Relaxed structures: HfSe2

Sheets with different numbers of (0001) layers were taken from layered HfSe2, stacked as in the bulk. Each sheet stands free in vacuum, and its atoms and in-plane lattice relaxed.

A sheet of HfSe2 (P-3m1), 3 layers, relaxed in PBE+D3(BJ):
9
Lattice="3.7274 0 0 -1.8637 3.228 0 0 0 28.4283" pbc="T T F"
Se 0 2.152 6.538
Hf 0 0 8.125
Se 1.864 1.076 9.708
Se 0 2.152 12.632
Hf 0 0 14.214
Se 1.864 1.076 15.797
Se 0 2.152 18.72
Hf 0 0 20.303
Se 1.864 1.076 21.89
